Crystal record: NbW3C4 (Fmm2)

NbW3C4 was modelled from WC (P-6m2) by replacing 25% of the W by Nb in an ordered pattern.

Method
The geometry is from r2SCAN (our DFT code, 500 eV cutoff) under symmetry constraints. Single-point runs followed with the hybrid HSE06 (our DFT code). Values from PBEsol (our DFT code) follow a separate relaxation.

Computing times, on virtual CPUs of a shared AMD EPYC server
Method | k-points | One run
r2SCAN (our DFT code) | 10×10×10 | 90 s on 1 CPU
r2SCAN (VASP) | 10×10×10 | not given
PBEsol (our DFT code) | 10×10×10 | 61 s on 1 CPU
HSE06 (our DFT code) | 8×8×8 | 54 s on 6 CPUs
HSE12 (our DFT code) | 8×8×8 | 58 s on 6 CPUs
RPA@r2SCAN (VASP) | n/a | not given
PBEsol+DMFT (w2dynamics) | 10×10×10 | not given
One run is the wall time to compute the 8-atom cell from scratch, at fixed geometry with those k-points, plus any analysis of its bands, orbitals and charges, which differs between methods. The RPA's time for a cell covers about twenty starts of its program, on the primitive cell and several k-meshes, which count as one run. DMFT's k-points and times are for primitive cells, which can have fewer atoms, and one run covers its bands and all the iterations of its loop.

The formation energy's elemental references include diamond-cubic C. HSE06 tends to make a metal's bands too wide and its moments too large, so a GGA is often nearer to measurement. The density of states is a broadened average over interpolated bands, and can be 20% or more from the value at the Fermi level itself.

Structure
The crystal is orthorhombic (Fmm2). Its primitive cell in extended XYZ format, in Å:
8
Lattice="-2.9452 0 -2.8497 2.9452 0 -2.8497 0 -5.0904 2.8497" pbc="T T T"
C 0 -3.369 -1.375
C -1.473 -0.875 -1.425
C 1.473 -0.875 -1.425
C 0 -3.369 1.375
Nb 0 -0.003 0
W 1.464 -2.541 0
W -1.464 -2.541 0
W 0 -0.002 -2.85

Properties
Property | Method and value
Formation energy (eV/atom) | r2SCAN gives −0.231, PBEsol gives −0.234
Volume per atom (Å³) | r2SCAN gives 10.68, PBEsol gives 10.52
Bulk modulus (GPa) | PBEsol gives 374
Density of states within 0.4 eV of E_F (states/eV per atom) | r2SCAN gives 0.36, HSE06 gives 0.30, PBEsol gives 0.38
Shear modulus (GPa) | PBEsol gives 244
Debye temperature from elasticity (K) | PBEsol gives 636

It has no band gap in r2SCAN, and the states at the Fermi level are mainly W d and Nb d. It has none in HSE06 or HSE12 either. Dynamical mean-field theory (PBEsol+DMFT in w2dynamics; U = 3 eV and J = 0.48 eV on Nb d) describes the paramagnet at 600 K. Such results depend on U and J. The paramagnet is a Fermi liquid. It has a mass enhancement of 1.0 and no large unscreened d moment.

Stability
At 0 K, PBEsol finds no imaginary vibration at the zone centre. Its r2SCAN energy of mixing from WC and NbC in the P-6m2 structure is +8 meV/atom. The RPA's numerical error is about 5 meV per atom in a crystal with a clear gap and 15 in one without, or at times three times that, so it doesn't resolve smaller differences. Between two structures, the frozen 4f shell of W can add up to 5 meV per atom for each 1% by which their volumes differ. In RPA@r2SCAN (VASP), at the r2SCAN geometry, this crystal's formation energy from the elements is −0.207 eV/atom, and its energy of mixing from WC and NbC in the P-6m2 structure is 15.1 meV/atom.